Crystal record: HfPtVS6 (P312)

This crystal was derived from HfZrVS6 (P312; itself made from HfS2 by substitution) by replacing Zr by Pt.

How was it computed?
The geometry is from r2SCAN+D3(BJ) (VASP, 500 eV cutoff) under symmetry constraints. Single-point runs followed with PBEsol+SOC (VASP) and LDA (ABINIT). Values from rev-vdW-DF2 (VASP) follow a separate relaxation.

Computing times, on virtual CPUs of a shared Intel Xeon server
Method | k-points | One run
r2SCAN+D3(BJ) (VASP) | 6×6×6 | not given
r2SCAN+D3(BJ) (GPAW) | 6×6×6 | 3.3 min on 8 CPUs
rev-vdW-DF2 (VASP) | 6×6×6 | not given
PBEsol+SOC (VASP) | 6×6×6 | not given
LDA (ABINIT) | 6×6×6 | not given
r2SCAN+rVV10 (VASP) | 6×6×6 | not given
rMGGAC (VASP) | 6×6×6 | not given
sX-LDA (VASP) | 3×3×3 | not given
PBEsol+DMFT (w2dynamics) | 6×6×6 | not given
One run is the wall time to compute the 9-atom cell from scratch, at fixed geometry with those k-points, plus any analysis of its bands, orbitals and charges, which differs between methods. DMFT's k-points and times are for primitive cells, which can have fewer atoms, and one run covers its bands and all the iterations of its loop.

r2SCAN+D3(BJ) tends to overstate a metal's moments. The formation energy's elemental references include the S8 molecule. The density of states is a broadened average over interpolated bands, and can be 20% or more from the value at the Fermi level itself. The spins were started parallel, and another order may lie lower.

Where are the atoms?
The crystal is trigonal, P312 (No. 149), with a = 5.953 Å, c = 5.828 Å. Its sites are S 6l (0.3521, 0.0030, 0.242); V 1e (2/3, 1/3, 0); Pt 1c (1/3, 2/3, 0); Hf 1a (0, 0, 0).

What does the calculation predict?
Formation energy (eV/atom): r2SCAN+D3(BJ) gives −1.072, rev-vdW-DF2 gives −0.982
Spin moment per atom (μB): r2SCAN+D3(BJ) gives 0.11, rev-vdW-DF2 gives 0.11, PBEsol+SOC gives 0.11, LDA gives 0.11
Volume per atom (Å³): r2SCAN+D3(BJ) gives 19.87, rev-vdW-DF2 gives 19.63
Density of states at E_F (states/eV per atom): r2SCAN+D3(BJ) gives 0.26, rev-vdW-DF2 gives 0.42, PBEsol+SOC gives 0.43, LDA gives 0.43

It has no band gap in r2SCAN+D3(BJ), and the states at the Fermi level are mainly V d and S p. The hybrid HSE06+D3(BJ) in the program VASP has no result, as it failed a test of convergence. Dynamical mean-field theory (PBEsol+DMFT in w2dynamics; U = 4.9 eV and J = 0.64 eV on V d; a static U of 3 eV on S p) describes the paramagnet at 600 K. Such results depend on U and J, and some true Mott insulators stay metals. The paramagnet is a metal whose quasiparticles are damped, so its mass enhancement is rough. It has a mass enhancement of 2.0 and unscreened d moments of up to 1.1 μB.